Relaxed structures: LaCo2Ge

One point defect at a time was put into LaCo2Ge: Ge vacancy; La vacancy. The perfect cell has 32 atoms. Its lattice was held, and the atoms relaxed.

A neutral Ge vacancy in LaCo2Ge (R-3m), 32-atom cell, relaxed in LDA:
{"group": "R-3m", "cell": {"a": 8.084, "c": 28.581}, "sites": [["Co", "6c", 0, 0, 0.1548], ["Co", "6c", 0, 0, 0.3428], ["Co", "18h", 0.0008, 0.5004, 0.1539], ["Co", "18h", 0.02, 0.51, 0.6591], ["Ge", "3b", 0, 0, 0.5], ["Ge", "9d", 0, 0.5, 0.5], ["Ge", "9e", 0, 0.5, 0], ["La", "6c", 0, 0, 0.2504], ["La", "18h", 0.0013, 0.5007, 0.7507]]}

A neutral La vacancy in LaCo2Ge (R-3m), 32-atom cell, relaxed in LDA:
{"group": "R-3m", "cell": {"a": 8.084, "c": 28.581}, "sites": [["Co", "6c", 0, 0, 0.0871], ["Co", "6c", 0, 0, 0.4006], ["Co", "18h", 0.0002, 0.5001, 0.9042], ["Co", "18h", 0.0019, 0.5009, 0.5921], ["Ge", "6c", 0, 0, 0.2514], ["Ge", "18h", 0.0042, 0.5021, 0.2505], ["La", "3b", 0, 0, 0.5], ["La", "9d", 0, 0.5, 0.5], ["La", "9e", 0, 0.5, 0]]}
